Relaxed structures: WTiO4

In WTiO4, every Ti atom was replaced by V, Nb or Hf. Each began in the structure of WTiO4, and the atoms and the lattice relaxed within its symmetry.

WNbO4 (Cmmm), held on the lattice of WTiO4, relaxed in PBE (GPAW):
{"group": "Cmmm", "cell": {"a": 6.682, "b": 6.92, "c": 2.872}, "sites": [["Nb", "2b", 0, 0.5, 0], ["O", "4h", 0.2137, 0.5, 0.5], ["O", "4i", 0, 0.2093, 0], ["W", "2d", 0, 0, 0.5]]}
